Relaxed structures: As2OSeS

Biaxial strain was applied to As2OSeS in the (010) plane. Positive strain is tensile. Indices refer to the conventional cell of the ordered crystal (P1). The atoms and the rest of the lattice relaxed, so that the only stress is the imposed one.

As2OSeS (P1), -0.8% biaxial strain in the (010) plane, relaxed in r2SCAN+D3(BJ) (our DFT code):
10
Lattice="0.0991 -4.3267 -0.0062 -1.1115 -0.0437 -5.4533 7.8476 -0.0823 -5.7411" pbc="T T T"
S 6.92 -0.464 -7.528
As 5.297 -3.42 -6.761
Se 0.828 -2.65 -6.186
S 3.695 -0.67 -6.043
As -0.808 -0.068 -5.381
Se 6.484 -2.946 -4.709
As 3.833 -0.407 -3.748
O 3.389 -3.029 -3.61
O 2.113 -0.896 -3.387
As 1.679 -2.619 -3.176

As2OSeS (P1), -0.8% biaxial strain in the (010) plane, relaxed in rVV10 (our DFT code):
10
Lattice="0.0853 -4.2944 0.0013 -1.2964 -0.0417 -5.3973 8.0884 -0.0419 -5.4652" pbc="T T T"
Se 5.269 -2.918 -9.765
S 7.187 -0.461 -7.273
As 5.476 -3.315 -6.606
S 3.76 -0.61 -6.073
Se 0.685 -2.658 -5.897
As -1.055 -0.157 -5.217
As 3.897 -0.404 -3.68
O 3.443 -2.945 -3.513
O 2.117 -0.822 -3.262
As 1.681 -2.595 -3.05

As2OSeS (P1), -0.8% biaxial strain in the (010) plane, relaxed in HSE06+D3(BJ) (our DFT code):
10
Lattice="0.1059 -4.2155 0.0117 -1.0324 -0.0166 -5.3825 7.7031 -0.072 -5.7507" pbc="T T T"
S 6.797 -0.479 -7.517
As 5.21 -3.298 -6.748
Se 0.89 -2.55 -6.115
S 3.641 -0.668 -6.007
As -0.719 -0.079 -5.294
Se 6.391 -2.821 -4.717
As 3.802 -0.391 -3.734
O 3.355 -2.908 -3.587
O 2.082 -0.832 -3.348
As 1.644 -2.553 -3.14

As2OSeS (P1), -1.6% biaxial strain in the (010) plane, relaxed in r2SCAN+D3(BJ) (our DFT code):
10
Lattice="0.0981 -4.2919 -0.0031 -1.0775 -0.0393 -5.4638 7.8109 -0.0775 -5.7944" pbc="T T T"
S 6.885 -0.468 -7.585
As 5.269 -3.381 -6.802
Se 0.861 -2.626 -6.212
S 3.68 -0.67 -6.065
As -0.766 -0.085 -5.4
Se 6.465 -2.91 -4.76
As 3.833 -0.4 -3.772
O 3.385 -2.988 -3.63
O 2.109 -0.872 -3.399
As 1.672 -2.595 -3.19

As2OSeS (P1), -1.6% biaxial strain in the (010) plane, relaxed in rVV10 (our DFT code):
10
Lattice="0.0845 -4.2598 0.0029 -1.2482 -0.0387 -5.4248 8.0619 -0.0387 -5.5581" pbc="T T T"
Se 5.315 -2.882 -9.887
S 7.157 -0.46 -7.377
As 5.456 -3.27 -6.673
S 3.752 -0.61 -6.111
Se 0.737 -2.632 -5.961
As -0.993 -0.179 -5.267
As 3.905 -0.403 -3.722
O 3.449 -2.908 -3.547
O 2.121 -0.802 -3.294
As 1.683 -2.575 -3.079

As2OSeS (P1), -1.6% biaxial strain in the (010) plane, relaxed in HSE06+D3(BJ) (our DFT code):
10
Lattice="0.1048 -4.1815 0.0151 -1.0015 -0.0118 -5.3886 7.6654 -0.0664 -5.7944" pbc="T T T"
S 6.763 -0.484 -7.564
As 5.184 -3.259 -6.782
Se 0.919 -2.53 -6.133
S 3.628 -0.666 -6.023
As -0.682 -0.098 -5.305
Se 6.369 -2.785 -4.757
As 3.8 -0.382 -3.753
O 3.347 -2.865 -3.606
O 2.076 -0.805 -3.355
As 1.634 -2.528 -3.153

As2OSeS (P1), -1.6% biaxial strain in the (010) plane, relaxed in LDA (CP2K) (doubtful: it relaxed to a cell whose proportions differ from the given one's by over 8%):
10
Lattice="0.0636 -3.9538 0.0013 -1.2824 -0.0446 -5.1112 7.8293 -0.0029 -5.136" pbc="T T T"
Se 4.999 -2.59 -9.109
S 7.037 -0.492 -6.865
As 5.336 -2.911 -6.338
S 3.63 -0.556 -5.894
Se 0.636 -2.48 -5.403
As -1.092 -0.386 -4.787
As 3.806 -0.398 -3.507
O 3.301 -2.561 -3.389
O 2.013 -0.601 -3.066
As 1.539 -2.432 -2.908

As2OSeS (P1), -2.4% biaxial strain in the (010) plane, relaxed in r2SCAN+D3(BJ) (our DFT code):
10
Lattice="0.0972 -4.257 -0.0002 -1.0452 -0.0353 -5.4754 7.7722 -0.073 -5.8454" pbc="T T T"
S 6.848 -0.473 -7.64
As 5.241 -3.341 -6.842
Se 0.891 -2.604 -6.24
S 3.665 -0.669 -6.087
As -0.727 -0.104 -5.42
Se 6.444 -2.875 -4.808
As 3.831 -0.393 -3.796
O 3.379 -2.946 -3.651
O 2.103 -0.847 -3.41
As 1.663 -2.571 -3.205

As2OSeS (P1), -2.4% biaxial strain in the (010) plane, relaxed in rVV10 (our DFT code):
10
Lattice="0.0837 -4.2252 0.0042 -1.2013 -0.0361 -5.4486 8.034 -0.036 -5.644" pbc="T T T"
Se 5.358 -2.847 -9.995
S 7.128 -0.461 -7.472
As 5.436 -3.226 -6.736
S 3.743 -0.61 -6.147
Se 0.788 -2.609 -6.018
As -0.934 -0.204 -5.311
As 3.912 -0.4 -3.761
O 3.452 -2.87 -3.579
O 2.124 -0.78 -3.323
As 1.682 -2.555 -3.109

As2OSeS (P1), -2.4% biaxial strain in the (010) plane, relaxed in HSE06+D3(BJ) (our DFT code):
10
Lattice="0.1038 -4.1475 0.019 -0.9718 -0.0063 -5.397 7.626 -0.06 -5.8378" pbc="T T T"
S 6.727 -0.488 -7.611
As 5.156 -3.218 -6.813
Se 0.946 -2.508 -6.156
S 3.614 -0.662 -6.04
As -0.645 -0.116 -5.319
Se 6.347 -2.75 -4.795
As 3.797 -0.374 -3.772
O 3.337 -2.822 -3.626
O 2.068 -0.779 -3.363
As 1.622 -2.502 -3.165

As2OSeS (P1), -2.4% biaxial strain in the (010) plane, relaxed in LDA (CP2K) (doubtful: it relaxed to a cell whose proportions differ from the given one's by over 8%):
10
Lattice="0.063 -3.9217 0.0076 -1.2253 -0.0355 -5.1455 7.8121 0.0061 -5.2522" pbc="T T T"
Se 5.062 -2.535 -9.273
S 7.014 -0.48 -7.005
As 5.331 -2.842 -6.396
S 3.626 -0.539 -5.933
Se 0.7 -2.452 -5.484
As -1.021 -0.449 -4.862
As 3.82 -0.405 -3.553
O 3.313 -2.508 -3.425
O 2.024 -0.562 -3.098
As 1.547 -2.421 -2.947

As2OSeS (P1), -2.4% biaxial strain in the (010) plane, other dimensions held, relaxed in r2SCAN+D3(BJ) (our DFT code):
10
Lattice="0.0974 -4.257 -0.0117 -1.1178 -0.0506 -5.4464 7.6971 -0.0886 -5.6798" pbc="T T T"
S 6.802 -0.499 -7.469
As 5.191 -3.35 -6.728
Se 0.819 -2.631 -6.159
S 3.597 -0.678 -6.017
As -0.805 -0.133 -5.359
Se 6.352 -2.895 -4.659
As 3.765 -0.4 -3.728
O 3.314 -2.951 -3.609
O 2.033 -0.85 -3.351
As 1.604 -2.575 -3.145

As2OSeS (P1), -2.4% biaxial strain in the (010) plane, other dimensions held, relaxed in rVV10 (our DFT code):
10
Lattice="0.0838 -4.2252 0 -1.3135 -0.0435 -5.3732 7.9213 -0.0434 -5.3732" pbc="T T T"
Se 5.103 -2.856 -9.647
S 7.057 -0.491 -7.171
As 5.356 -3.241 -6.549
S 3.638 -0.609 -6.046
Se 0.67 -2.628 -5.835
As -1.063 -0.208 -5.164
As 3.817 -0.401 -3.653
O 3.357 -2.871 -3.494
O 2.032 -0.778 -3.212
As 1.596 -2.554 -3.002

As2OSeS (P1), -2.4% biaxial strain in the (010) plane, other dimensions held, relaxed in HSE06+D3(BJ) (our DFT code):
10
Lattice="0.1041 -4.1475 0.005 -1.0366 -0.0244 -5.3764 7.558 -0.0792 -5.6928" pbc="T T T"
S 6.683 -0.512 -7.465
As 5.108 -3.228 -6.717
Se 0.884 -2.537 -6.096
S 3.552 -0.677 -5.976
As -0.715 -0.145 -5.276
Se 6.265 -2.773 -4.671
As 3.737 -0.385 -3.71
O 3.28 -2.831 -3.591
O 2.007 -0.786 -3.314
As 1.569 -2.511 -3.114

As2OSeS (P1), -2.4% biaxial strain in the (010) plane, other dimensions held, relaxed in LDA (CP2K) (doubtful: it relaxed to a cell whose proportions differ from the given one's by over 8%):
10
Lattice="0.0629 -3.9217 -0.0038 -1.3604 -0.0521 -5.0685 7.6799 -0.0109 -4.9401" pbc="T T T"
Se 4.811 -2.57 -8.802
S 6.901 -0.509 -6.622
As 5.178 -2.898 -6.249
S 3.475 -0.571 -5.825
Se 0.56 -2.46 -5.331
As -1.156 -0.362 -4.685
As 3.718 -0.418 -3.437
O 3.21 -2.528 -3.346
O 1.927 -0.582 -2.987
As 1.452 -2.462 -2.836
